Relaxed structures: PuOF

Films of PuOF with (100) faces were cut to different thicknesses. Each has the bulk's composition, and bare surfaces. The in-plane lattice was held at the bulk's, and all atoms relaxed.

PuOF (P4/nmm), spin-polarized, relaxed in PBEsol+U:
{"group": "P4/nmm", "origin": 2, "cell": {"a": 3.968, "c": 5.711}, "sites": [["F", "2b", 0.25, 0.75, 0.5], ["O", "2a", 0.25, 0.75, 0], ["Pu", "2c", 0.25, 0.25, 0.783]]}

The (100) surface of PuOF (P4/nmm), 3.9 Å film, spin-polarized, relaxed in PBEsol:
6
Lattice="3.9112 0 0 0 5.6383 0 0 0 14.9556" pbc="T T F"
F 1.956 2.873 6.531
O 1.956 5.543 6.509
Pu 0 4.411 6.761
Pu 1.956 1.227 8.195
O 0 0.095 8.446
F 0 2.766 8.424

The (100) surface of PuOF (P4/nmm), 5.9 Å film, spin-polarized, relaxed in PBEsol:
9
Lattice="3.9112 0 0 0 5.6383 0 0 0 16.9111" pbc="T T F"
F 1.956 2.901 6.6
Pu 0 4.432 6.623
O 1.956 5.561 6.571
O 0 0 8.456
Pu 1.956 1.201 8.456
F 0 2.826 8.456
F 1.956 2.901 10.311
Pu 0 4.432 10.288
O 1.956 5.561 10.34

The (100) surface of PuOF (P4/nmm), 7.8 Å film, spin-polarized, relaxed in PBEsol:
12
Lattice="3.9112 0 0 0 5.6383 0 0 0 18.8666" pbc="T T F"
O 1.956 5.473 6.542
F 1.956 2.812 6.559
Pu 0 4.344 6.674
Pu 1.956 1.153 8.328
F 0 2.754 8.466
O 0 5.58 8.477
O 1.956 0.058 10.389
F 1.956 2.885 10.4
Pu 0 4.486 10.539
Pu 1.956 1.294 12.192
O 0 0.166 12.325
F 0 2.826 12.308

The (100) surface of PuOF (P4/nmm), 9.8 Å film, spin-polarized, relaxed in PBEsol:
15
Lattice="3.9112 0 0 0 5.6383 0 0 0 20.8222" pbc="T T F"
F 1.956 2.883 6.589
O 1.956 5.546 6.551
Pu 0 4.416 6.65
Pu 1.956 1.199 8.382
O 0 0.007 8.465
F 0 2.829 8.47
O 1.956 0.03 10.411
F 1.956 2.848 10.411
Pu 0 4.451 10.411
O 0 0.007 12.357
Pu 1.956 1.199 12.441
F 0 2.829 12.352
F 1.956 2.883 14.233
Pu 0 4.416 14.172
O 1.956 5.546 14.271
